Relaxed structures: SrCuGa2Al

In SrCuGa2Al, one Ga atom in 10 was replaced by Si, Ge or Cd. All runs used one cell of 25 atoms, in which the atoms and the lattice relaxed.

SrCuGa2Al (I-4m2), relaxed in HSE06:
{"group": "I-4m2", "cell": {"a": 4.282, "c": 10.988}, "sites": [["Al", "2d", 0, 0.5, 0.75], ["Cu", "2c", 0, 0.5, 0.25], ["Ga", "4e", 0, 0, 0.3819], ["Sr", "2a", 0, 0, 0]]}

SrCuGa2Al (I-4m2), relaxed in HSEsol:
{"group": "I-4m2", "cell": {"a": 4.228, "c": 10.875}, "sites": [["Al", "2d", 0, 0.5, 0.75], ["Cu", "2c", 0, 0.5, 0.25], ["Ga", "4e", 0, 0, 0.3823], ["Sr", "2a", 0, 0, 0]]}

Si substituting for Ga in SrCuGa2Al (I-4m2), 1 in 10, relaxed in r2SCAN:
25
Lattice="6.364 2.1095 5.4512 -6.364 -2.1095 5.4512 2.1262 -6.3433 5.4512" pbc="T T T"
Al 0.004 -2.08 2.72
Cu 2.119 -0.015 2.722
Sr 2.123 -2.115 5.435
Sr -2.116 -2.111 5.459
Ga -4.241 -4.225 6.723
Ga -0.004 -4.226 6.738
Ga 4.251 -0.005 6.738
Ga 4.242 -4.241 6.751
Cu 0.004 -6.342 8.177
Al -2.121 -4.261 8.172
Al 2.113 -4.19 8.182
Cu 0.106 -2.113 8.221
Cu 4.14 -2.118 8.221
Al 2.134 -0.041 8.182
Ga -2.121 -6.366 9.61
Ga 2.13 -6.317 9.61
Ga -2.119 -2.126 9.587
Si 2.123 -2.115 9.625
Ga 6.366 -2.104 9.587
Sr -0.002 -4.229 10.91
Sr 4.253 -4.224 10.887
Sr -0.007 -0.007 10.887
Ga 2.131 -6.334 12.203
Al 0.004 -6.342 13.628
Cu 2.128 -4.216 13.625

Si substituting for Ga in SrCuGa2Al (I-4m2), 1 in 10, relaxed in PBEsol:
25
Lattice="6.3052 2.0902 5.4205 -6.3052 -2.0902 5.4205 2.107 -6.2866 5.4205" pbc="T T T"
Al 0.006 -2.063 2.705
Cu 2.1 -0.015 2.708
Sr -2.099 -2.094 5.427
Sr 2.104 -2.097 5.408
Ga -4.201 -4.187 6.674
Ga -0.005 -4.189 6.689
Ga 4.203 -4.199 6.705
Ga 4.212 -0.004 6.689
Cu 0.005 -6.285 8.132
Al -2.103 -4.22 8.126
Al 2.092 -4.162 8.135
Al 2.116 -0.032 8.135
Cu 0.095 -2.097 8.176
Cu 4.113 -2.096 8.176
Ga -2.098 -2.107 9.544
Ga 6.306 -2.086 9.544
Ga -2.1 -6.305 9.569
Ga 2.109 -6.265 9.569
Si 2.104 -2.097 9.573
Sr 0.002 -4.19 10.847
Sr 4.211 -4.186 10.823
Sr -0.003 -0.007 10.823
Ga 2.112 -6.28 12.126
Cu 2.108 -4.179 13.549
Al 0.005 -6.285 13.552

Si substituting for Ga in SrCuGa2Al (I-4m2), 1 in 10, relaxed in HSE06:
25
Lattice="6.4185 2.1206 5.481 -6.4185 -2.1206 5.481 2.1464 -6.3824 5.481" pbc="T T T"
Al 0.003 -2.091 2.733
Cu 2.134 -0.017 2.74
Sr -2.136 -2.125 5.486
Sr 2.142 -2.129 5.461
Ga -4.276 -4.249 6.749
Ga -0.002 -4.25 6.763
Ga 4.279 -4.268 6.779
Ga 4.287 -0.007 6.763
Cu 0.006 -6.38 8.225
Al -2.137 -4.288 8.214
Al 2.131 -4.207 8.231
Al 2.154 -0.05 8.231
Cu 0.107 -2.126 8.271
Cu 4.177 -2.132 8.271
Ga -2.148 -2.139 9.647
Ga 6.432 -2.119 9.647
Ga -2.141 -6.408 9.671
Ga 2.153 -6.353 9.671
Si 2.142 -2.129 9.692
Sr 4.29 -4.244 10.941
Sr -0.006 -0.013 10.941
Sr 0.002 -4.253 10.967
Ga 2.152 -6.372 12.26
Al 0.006 -6.38 13.701
Cu 2.151 -4.24 13.702

Si substituting for Ga in SrCuGa2Al (I-4m2), 1 in 10, relaxed in HSEsol:
25
Lattice="6.3364 2.0945 5.4272 -6.3364 -2.0945 5.4272 2.1202 -6.308 5.4272" pbc="T T T"
Al 0.002 -2.069 2.708
Cu 2.106 -0.015 2.713
Sr -2.108 -2.1 5.432
Sr 2.115 -2.104 5.411
Ga -4.221 -4.199 6.682
Ga -0.001 -4.202 6.691
Ga 4.226 -4.218 6.708
Ga 4.232 -0.007 6.691
Cu 0.007 -6.306 8.143
Al -2.107 -4.234 8.135
Al 2.104 -4.168 8.148
Al 2.126 -0.04 8.148
Cu 0.095 -2.102 8.187
Cu 4.136 -2.106 8.187
Ga -2.111 -6.328 9.582
Ga 2.125 -6.283 9.582
Ga -2.12 -2.113 9.559
Si 2.115 -2.104 9.595
Ga 6.351 -2.096 9.559
Sr 4.235 -4.197 10.834
Sr -0.004 -0.012 10.834
Sr 0.003 -4.203 10.859
Ga 2.125 -6.299 12.135
Al 0.007 -6.306 13.567
Cu 2.124 -4.194 13.567

Ge substituting for Ga in SrCuGa2Al (I-4m2), 1 in 10, relaxed in r2SCAN:
25
Lattice="6.3703 2.1096 5.4728 -6.3703 -2.1096 5.4728 2.1293 -6.3465 5.4728" pbc="T T T"
Al -0.042 -2.091 2.742
Cu 2.102 0.03 2.746
Sr -2.123 -2.125 5.485
Sr 2.126 -2.117 5.455
Ga -4.245 -4.226 6.835
Ga 0.014 -4.238 6.75
Ga 4.255 -4.233 6.768
Ga -0.003 -0.001 6.768
Ga 4.238 0.005 6.75
Cu 0.005 -6.345 8.207
Al -2.077 -4.252 8.214
Al 2.125 -4.23 8.199
Cu 0.009 -2.125 8.211
Cu 4.243 -2.108 8.211
Al 2.127 -0.003 8.199
Ga -2.149 -2.119 9.631
Ga 6.4 -2.115 9.631
Ga -2.112 -6.356 9.656
Ga 2.122 -6.333 9.656
Ge 2.126 -2.117 9.657
Sr 4.247 -4.218 10.931
Sr 0.005 -0.015 10.931
Sr 0.004 -4.218 10.957
Al 0.005 -6.345 13.68
Cu 2.149 -4.263 13.691

Ge substituting for Ga in SrCuGa2Al (I-4m2), 1 in 10, relaxed in PBEsol:
25
Lattice="6.3147 2.0912 5.4379 -6.3147 -2.0912 5.4379 2.1107 -6.2911 5.4379" pbc="T T T"
Al -0.037 -2.072 2.723
Cu 2.085 0.024 2.728
Sr -2.104 -2.106 5.449
Sr 2.107 -2.098 5.423
Ga 0.011 -4.201 6.697
Ga 4.216 -4.194 6.719
Ga -0.002 -0.003 6.719
Ga 4.203 0.005 6.697
Ga -4.207 -4.189 6.772
Al 2.103 -4.198 8.146
Al 2.112 0.002 8.146
Cu 0.005 -6.289 8.157
Al -2.063 -4.215 8.16
Cu 0.011 -2.109 8.163
Cu 4.203 -2.088 8.163
Ga -2.093 -6.299 9.607
Ga 2.103 -6.28 9.607
Ga -2.126 -2.101 9.579
Ge 2.107 -2.098 9.602
Ga 6.341 -2.095 9.579
Sr 0.004 -4.182 10.887
Sr 4.209 -4.183 10.859
Sr 0.005 -0.013 10.859
Al 0.005 -6.289 13.593
Cu 2.129 -4.22 13.603

Ge substituting for Ga in SrCuGa2Al (I-4m2), 1 in 10, relaxed in HSE06:
25
Lattice="6.4243 2.1227 5.499 -6.4243 -2.1227 5.499 2.149 -6.3909 5.499" pbc="T T T"
Al -0.035 -2.102 2.752
Cu 2.119 0.022 2.759
Sr -2.139 -2.138 5.508
Sr 2.144 -2.132 5.481
Ga -4.28 -4.255 6.844
Ga 0.012 -4.265 6.774
Ga 4.29 -4.267 6.794
Ga 4.277 0.002 6.774
Cu 0.007 -6.389 8.249
Al 2.141 -4.249 8.242
Al 2.148 -0.014 8.242
Al -2.101 -4.284 8.251
Cu 0.022 -2.137 8.26
Cu 4.266 -2.126 8.26
Ga -2.132 -6.404 9.71
Ga 2.146 -6.373 9.71
Ga -2.172 -2.135 9.684
Ge 2.144 -2.132 9.72
Ga 6.461 -2.129 9.684
Sr 0.003 -4.249 11.008
Sr 4.286 -4.246 10.98
Sr 0.003 -0.017 10.98
Ga 2.147 -6.388 12.293
Al 0.007 -6.389 13.745
Cu 2.17 -4.286 13.757

Ge substituting for Ga in SrCuGa2Al (I-4m2), 1 in 10, relaxed in HSEsol:
25
Lattice="6.3425 2.0958 5.4443 -6.3425 -2.0958 5.4443 2.1224 -6.3123 5.4443" pbc="T T T"
Al -0.034 -2.077 2.725
Cu 2.093 0.02 2.731
Sr 2.117 -2.106 5.428
Sr -2.111 -2.111 5.453
Ga 0.012 -4.213 6.702
Ga 4.236 -4.214 6.722
Ga 4.223 0.002 6.702
Ga -4.225 -4.202 6.769
Cu 0.007 -6.31 8.168
Al -2.074 -4.23 8.169
Al 2.113 -4.203 8.16
Cu 0.018 -2.112 8.179
Cu 4.217 -2.1 8.179
Al 2.122 -0.009 8.16
Ga -2.104 -6.323 9.62
Ga 2.119 -6.297 9.62
Ga -2.144 -2.108 9.594
Ge 2.117 -2.106 9.624
Ga 6.379 -2.104 9.594
Sr 0.004 -4.196 10.897
Sr 4.231 -4.195 10.87
Sr 0.003 -0.016 10.87
Ga 2.121 -6.31 12.167
Al 0.007 -6.31 13.609
Cu 2.142 -4.232 13.62

Cd substituting for Ga in SrCuGa2Al (I-4m2), 1 in 10, relaxed in r2SCAN:
25
Lattice="6.4289 2.1586 5.4474 -6.4289 -2.1586 5.4474 2.1367 -6.4571 5.4474" pbc="T T T"
Al 0.006 -2.203 2.736
Cu 2.091 -0.004 2.735
Ga -0.008 -0.11 4.222
Sr -2.171 -2.168 5.428
Sr 2.14 -2.151 5.559
Ga -4.288 -4.31 6.778
Ga 0 -4.312 6.773
Ga 4.279 -4.292 6.794
Ga 0.002 -0.011 6.794
Ga 4.281 0.01 6.773
Al 2.132 -4.584 8.14
Cu -0.328 -2.167 8.077
Cu 4.609 -2.135 8.077
Al 2.149 0.282 8.14
Cu -0.006 -6.459 8.183
Al -2.154 -4.258 8.184
Cd 2.14 -2.151 9.314
Ga 6.529 -2.16 9.649
Ga -2.248 -2.143 9.649
Ga -2.14 -6.351 9.669
Sr 0.023 -4.293 10.876
Sr 4.257 -4.279 10.862
Sr 0.024 -0.024 10.862
Al -0.006 -6.459 13.648
Cu 2.19 -4.298 13.63

Cd substituting for Ga in SrCuGa2Al (I-4m2), 1 in 10, relaxed in PBEsol:
25
Lattice="6.3695 2.1355 5.4178 -6.3695 -2.1355 5.4178 2.1181 -6.3912 5.4178" pbc="T T T"
Al 0.038 -2.178 2.715
Cu 2.073 -0.03 2.716
Ga -0.005 -0.108 4.21
Sr -2.144 -2.142 5.394
Sr 2.121 -2.129 5.548
Ga -4.248 -4.265 6.672
Ga -0.014 -4.269 6.735
Ga 4.256 0.01 6.735
Ga 4.241 -4.262 6.75
Cu -0.307 -2.14 8.043
Cu 4.55 -2.119 8.043
Cu -0.005 -6.393 8.142
Al 2.109 -4.527 8.098
Al -2.166 -4.216 8.133
Al 2.133 0.268 8.098
Cd 2.121 -2.129 9.285
Ga -2.122 -6.287 9.628
Ga -2.229 -2.125 9.608
Ga 6.471 -2.134 9.608
Sr 0.017 -4.253 10.812
Sr 4.224 -4.239 10.804
Sr 0.018 -0.019 10.804
Ga 2.119 -6.389 12.168
Al -0.005 -6.393 13.576
Cu 2.169 -4.229 13.551

Cd substituting for Ga in SrCuGa2Al (I-4m2), 1 in 10, relaxed in HSE06:
25
Lattice="6.4862 2.1773 5.4662 -6.4862 -2.1773 5.4662 2.1585 -6.5213 5.4662" pbc="T T T"
Al 0.007 -2.219 2.74
Cu 2.108 -0.008 2.739
Ga -0.007 -0.114 4.249
Sr -2.186 -2.186 5.447
Sr 2.161 -2.173 5.579
Ga -4.326 -4.35 6.78
Ga 0.007 -4.354 6.794
Ga 4.317 -4.336 6.82
Ga 0.004 -0.01 6.82
Ga 4.314 0.008 6.794
Cu -0.337 -2.192 8.11
Cu 4.658 -2.154 8.11
Cu -0.003 -6.522 8.211
Al 2.153 -4.635 8.17
Al -2.172 -4.305 8.206
Al 2.169 0.289 8.17
Cd 2.161 -2.173 9.336
Ga -2.158 -6.41 9.715
Ga -2.278 -2.17 9.69
Ga 6.599 -2.176 9.69
Sr 0.021 -4.338 10.914
Sr 4.299 -4.327 10.897
Sr 0.022 -0.019 10.897
Al -0.003 -6.522 13.705
Cu 2.214 -4.338 13.671

Cd substituting for Ga in SrCuGa2Al (I-4m2), 1 in 10, relaxed in HSEsol:
25
Lattice="6.4066 2.1505 5.4078 -6.4066 -2.1505 5.4078 2.1308 -6.4371 5.4078" pbc="T T T"
Al 0.018 -2.187 2.708
Cu 2.083 -0.017 2.708
Ga -0.003 -0.11 4.209
Sr -2.158 -2.156 5.39
Sr 2.134 -2.145 5.527
Ga -4.273 -4.295 6.683
Ga 0 -4.299 6.718
Ga 4.263 -4.283 6.745
Ga 0.005 -0.006 6.745
Ga 4.267 0.01 6.718
Cu -0.32 -2.164 8.028
Cu 4.587 -2.126 8.028
Cu -0.004 -6.439 8.124
Al 2.121 -4.571 8.084
Al -2.157 -4.253 8.116
Al 2.146 0.281 8.084
Cd 2.134 -2.145 9.246
Ga -2.136 -6.33 9.616
Ga -2.248 -2.145 9.588
Ga 6.515 -2.145 9.588
Sr 0.018 -4.284 10.798
Sr 4.247 -4.271 10.779
Sr 0.02 -0.019 10.779
Cu 2.184 -4.272 13.523
Al -0.004 -6.439 13.558
